Computed properties of Ni5SnSb (P4/mmm)

This crystal was derived from Pt5SnSb (P4/mmm) by replacing Pt by Ni.

The DFT code relaxed the cell in r2SCAN, with the DFT code's soft PAW datasets, plane waves to 500 eV, Gaussian smearing of 0.1 eV. A copy was also relaxed with the hybrid HSE06 and PBEsol.

Computing times, on virtual CPUs of a shared AMD EPYC server
Method | k-points | One run
r2SCAN | 9×9×5 | 31 s on 1 CPU
PBEsol | 9×9×5 | 26 s on 1 CPU
r2SCAN+SOC | 9×9×5 | 46 s on 2 CPUs
HSE06 | 7×7×4 | 34 s on 4 CPUs
PBEsol+DMFT (w2dynamics) | 12×12×6 | not given
One run is the wall time to compute the 7-atom cell from scratch, at fixed geometry with those k-points, plus any analysis of its bands, orbitals and charges, which differs between methods. DMFT's k-points and times are for primitive cells, which can have fewer atoms, and one run covers its bands and all the iterations of its loop.

The properties listed below are for a state with no moment on Ni. The resistivity is only the part that phonons cause in a perfect, ordered crystal, by the Boltzmann equation with harmonic phonons and no thermal expansion. In tests, half of 74 compounds measured 1.1 to 2 times r2SCAN's value, or 1.2 to 2.1 times PBEsol's, in part from their defects. A quarter measured more, carbides often several times as much, and a few about a third less than was computed. The mean over directions is the inverse of the mean conductivity, and is near a polycrystal's value. HSE06 tends to make a metal's bands too wide and its moments too large, so a GGA is often nearer to measurement. The density of states is a broadened average over interpolated bands, and can be 20% or more from the value at the Fermi level itself.

The crystal is tetragonal (P4/mmm). Its primitive cell in extended XYZ format, in Å:
7
Lattice="3.7185 0 0 0 3.7185 0 0 0 7.0305" pbc="T T T"
Sn 1.859 1.859 0
Sb 0 0 3.515
Ni 0 0 0
Ni 0 1.859 1.804
Ni 0 1.859 5.227
Ni 1.859 0 1.804
Ni 1.859 0 5.227

At 0 K, r2SCAN finds no imaginary vibration in a supercell of 126 atoms.

Property | r2SCAN | HSE06 | PBEsol
Formation energy (eV/atom) | −0.088 | −0.167 | −0.151
Volume per atom (Å³) | 13.89 | 13.78 | 13.71
Resistivity from phonons at 300 K (mean over directions), in μΩ cm | 16.3 | n/a | 15.1
Bulk modulus (GPa) | n/a | 162 | 166
Density of states at E_F (states/eV per atom) | 0.52 | 0.34 | 0.52

It has no band gap in r2SCAN, and the states at the Fermi level are mainly Ni d. It has none in HSE06 either. Dynamical mean-field theory (PBEsol+DMFT in w2dynamics; U = 8.5 eV and J = 0.93 eV on Ni d; a static U of 2 eV on Sb p) describes the paramagnet at 600 K. Such results depend on U and J, and some true Mott insulators stay metals. The paramagnet is a Fermi liquid. It has a mass enhancement of 1.4 and no large unscreened d moment.